Computed properties of Sr4Nb2TiPbO12 (P4/mmm)

This crystal was built from Sr2HfTiO6 (Pmm2; itself made from BaTiO3 by substitution) by replacing Hf by Nb, then replacing 50% of the Ti by Pb in an ordered pattern.

How was it computed?
We optimised the atoms and lattice with plane-wave PBEsol in VASP, keeping the symmetry. For comparison we relaxed it with the machine-learned potential MACE-MPA-0.

Computing times, on virtual CPUs of a shared server
Method | k-points | One run
PBEsol (VASP) | 6×6×4 | 2.7 min on 8 CPUs
MS2 (VASP) | 6×6×4 | 3.7 min on 16 CPUs
MACE-MPA-0 | n/a | under 1 s on 1 CPU
One run is the wall time to compute the 20-atom cell from scratch, at fixed geometry with those k-points, plus any analysis of its bands, orbitals and charges, which differs between methods.

A machine-learned potential finds that this structure, once disturbed, distorts and gains at least 96 meV per atom. The density of states is a broadened average over interpolated bands, and can be 20% or more from the value at the Fermi level itself.

Where are the atoms?
The crystal is tetragonal (P4/mmm). Its primitive cell in extended XYZ format, in Å:
20
Lattice="0 -4.0919 -4.0919 0 -4.0919 4.0919 -8.2481 0 0" pbc="T T T"
O 0 -4.387 2.055
O 0 -4.387 -2.055
O -6.363 -4.387 0
O -6.267 -0.295 0
O 0 -6.442 0
O 0 -2.331 0
O -4.124 -4.387 2.227
O -4.124 -4.387 -2.227
O -1.885 -4.387 0
O -1.981 -0.295 0
O -4.124 -6.613 0
O -4.124 -2.16 0
Pb -4.124 -4.387 0
Ti -4.124 -0.295 0
Sr -6.076 -2.341 -2.046
Sr -6.076 -2.341 2.046
Sr -2.173 -2.341 -2.046
Sr -2.173 -2.341 2.046
Nb 0 -4.387 0
Nb 0 -0.295 0

What does the calculation predict?
Property | PBEsol | MACE-MPA-0
Formation energy (eV/atom) | −2.734 | −2.739
Volume per atom (Å³) | 13.81 | 14.53
Density of states within 0.4 eV of E_F (states/eV per atom) | 0.15 | n/a

It has no band gap in PBEsol, and the states at the Fermi level are mainly O p, Nb d and Pb s.

What is known of its stability?
At 0 K, MACE-MPA-0 finds it unstable, with imaginary vibration at the zone centre (down to 204i cm⁻¹).